CaAl2O4 (Fd-3m)

This crystal was modelled from BaY2O4 (Fd-3m) by replacing Ba by Ca, then replacing Y by Al.

r2SCAN: meta-GGA DFT (our DFT code), gave the structure
HSE06: hybrid DFT (our DFT code), at the r2SCAN geometry
PBEsol: plane-wave DFT (our DFT code), relaxed for itself

Computing times, on virtual CPUs of a shared AMD EPYC server
Method | k-points | One run
r2SCAN (our DFT code) | 5×5×5 | 24 s on 1 CPU
PBEsol (our DFT code) | 5×5×5 | 17 s on 1 CPU
r2SCAN+D3(BJ) (our DFT code) | 5×5×5 | 9.9 s on 1 CPU
MS0 (VASP) | 5×5×5 | not given
DD-r2SCANH+SOC (our DFT code) | 3×3×3 | 4 min on 2 CPUs
HSE06 (our DFT code) | 3×3×3 | 43 s on 1 CPU
One run is the wall time to compute the 14-atom cell from scratch, at fixed geometry with those k-points, plus any analysis of its bands, orbitals and charges, which differs between methods. One run of DD-r2SCANH+SOC (our DFT code) leaves out the run for its permittivity. Semilocal runs correct the energies, forces and stresses of HSE06 (our DFT code) for a coarse k-mesh, and a single run's time leaves them out.

The HSE06 k-mesh is coarse, which can put its gap about 0.05 eV off.

Property | r2SCAN | HSE06 | PBEsol
Band gap (eV) | 4.95 | 5.95 | 4.15
Formation energy (eV/atom) | −3.181 | n/a | −3.002
Volume per atom (Å³) | 10.76 | n/a | 10.77
Mean static permittivity | 9.6 | n/a | 9.9
Bulk modulus (GPa) | n/a | n/a | 170
Harmonic-mean electron mass (m_e) | 0.379 | 0.374 | 0.363

In r2SCAN the gap is indirect; the valence edge is mainly O p; the conduction edge is mainly Ca s and O s. The hybrid DD-r2SCANH+SOC in our DFT code disagrees on the band gap, giving 7.73 eV.

A sample of this composition has been made, with a cell that fits P21/m (Lazic et al., 2006).

At 0 K, r2SCAN finds no imaginary vibration at the zone centre.

The crystal is cubic (Fd-3m). Its primitive cell in POSCAR format:
CaAl2O4
1.0
0 4.2225 4.2225
4.2225 0 4.2225
4.2225 4.2225 0
O Al Ca
8 4 2
Direct
0.8954 0.8954 0.8954
0.3546 0.3546 0.3546
0.9362 0.3546 0.3546
0.3138 0.8954 0.8954
0.8954 0.8954 0.3138
0.3546 0.3546 0.9362
0.3546 0.9362 0.3546
0.8954 0.3138 0.8954
0.125 0.125 0.125
0.625 0.125 0.125
0.125 0.125 0.625
0.125 0.625 0.125
0.75 0.75 0.75
0.5 0.5 0.5